Relaxed structures: Co3Ni3Sb2

A uniaxial stress strained Co3Ni3Sb2 along [100]. Positive strain is tensile. The atoms and the rest of the lattice relaxed, so that the only stress is the imposed one.

Co3Ni3Sb2 (P4mm), -0.5% uniaxial strain along [100], spin-polarized, relaxed in PBEsol (VASP):
{"group": "Pmm2", "cell": {"a": 3.644, "b": 3.668, "c": 7.328}, "sites": [["Co", "1b", 0, 0.5, 0.2509], ["Co", "1c", 0.5, 0, 0.2509], ["Co", "1d", 0.5, 0.5, 0.4977], ["Ni", "1b", 0, 0.5, 0.7494], ["Ni", "1c", 0.5, 0, 0.7494], ["Ni", "1d", 0.5, 0.5, 0], ["Sb", "1a", 0, 0, 0.0055], ["Sb", "1a", 0, 0, 0.4963]]}

Co3Ni3Sb2 (P4mm), +0.5% uniaxial strain along [100], spin-polarized, relaxed in PBEsol (VASP):
{"group": "Pmm2", "cell": {"a": 3.657, "b": 3.68, "c": 7.302}, "sites": [["Co", "1b", 0, 0.5, 0.7491], ["Co", "1c", 0.5, 0, 0.7491], ["Co", "1d", 0.5, 0.5, 0.5023], ["Ni", "1b", 0, 0.5, 0.2506], ["Ni", "1c", 0.5, 0, 0.2506], ["Ni", "1d", 0.5, 0.5, 0.9999], ["Sb", "1a", 0, 0, 0.5038], ["Sb", "1a", 0, 0, 0.9945]]}

Co3Ni3Sb2 (P4mm), +1% uniaxial strain along [100], spin-polarized, relaxed in PBEsol (VASP):
{"group": "Pmm2", "cell": {"a": 3.651, "b": 3.699, "c": 7.289}, "sites": [["Co", "1b", 0, 0.5, 0.7491], ["Co", "1c", 0.5, 0, 0.7491], ["Co", "1d", 0.5, 0.5, 0.5023], ["Ni", "1b", 0, 0.5, 0.2506], ["Ni", "1c", 0.5, 0, 0.2506], ["Ni", "1d", 0.5, 0.5, 0.9999], ["Sb", "1a", 0, 0, 0.5038], ["Sb", "1a", 0, 0, 0.9945]]}

Co3Ni3Sb2 (P4mm), +1% uniaxial strain along [100], other dimensions held, spin-polarized, relaxed in PBEsol (VASP):
{"group": "Pmm2", "cell": {"a": 3.662, "b": 3.699, "c": 7.315}, "sites": [["Co", "1b", 0, 0.5, 0.7491], ["Co", "1c", 0.5, 0, 0.7491], ["Co", "1d", 0.5, 0.5, 0.5024], ["Ni", "1b", 0, 0.5, 0.2507], ["Ni", "1c", 0.5, 0, 0.2506], ["Ni", "1d", 0.5, 0.5, 0.9999], ["Sb", "1a", 0, 0, 0.5038], ["Sb", "1a", 0, 0, 0.9944]]}
